Monoclinic LuAg2RuO4 from first principles

LuAg2RuO4 was derived from LuAg2FeO4 (C2/m; itself made from LuAgO2 by substitution) by replacing Fe by Ru.

How was it computed?
PBE: plane-wave DFT (VASP), gave the structure
SevenNet-0: machine-learned potential, relaxed for itself
r2SCAN: meta-GGA DFT (VASP), at the PBE geometry

Computing times, on virtual CPUs of a shared server
Method | k-points | One run
PBE (VASP) | 10×6×10 | 4.5 min on 8 CPUs
r2SCAN (VASP) | 10×6×10 | 7.6 min on 12 CPUs
SevenNet-0 | n/a | under 1 s on 1 CPU
One run is the wall time to compute the 8-atom cell from scratch, at fixed geometry with those k-points, plus any analysis of its bands, orbitals and charges, which differs between methods.

The density of states is a broadened average over interpolated bands, and can be 20% or more from the value at the Fermi level itself. PBE often misses the gap of magnetic compounds like this one. PBE (VASP): With the Lu_3 pseudopotential, Lu's bonds to O and F come out up to about 1% shorter than in all-electron runs with the same functional, and volumes up to 4% smaller. The spins were started parallel, and another order may lie lower.

Where are the atoms?
The crystal is monoclinic (C2/m). Its primitive cell in extended XYZ format, in Å:
8
Lattice="0 3.3004 0 -0.8721 0 5.3416 6.4431 -1.6502 0.0621" pbc="T T T"
O 0.928 0 1.113
O 4.643 1.65 4.291
O 0.467 1.65 3.573
O 5.104 0 1.83
Ru -0.436 0 2.671
Ag 2.552 1.65 3.953
Ag 3.019 0 1.451
Lu 0 1.65 0

What does the calculation predict?
Property | Method and value
Formation energy (eV/atom) | PBE gives −1.430
Spin moment per atom (μB) | PBE gives 0.12, r2SCAN gives 0.12
Volume per atom (Å³) | PBE gives 14.22, SevenNet-0 gives 14.46
Bulk modulus (GPa) | SevenNet-0 gives 125
Density of states at E_F (states/eV per atom) | PBE gives 0.43, r2SCAN gives 0.25

It has no band gap in PBE, and the states at the Fermi level are mainly Ru d.

What is known of its stability?
At 0 K, SevenNet-0 finds no imaginary vibration in a supercell of 32 atoms.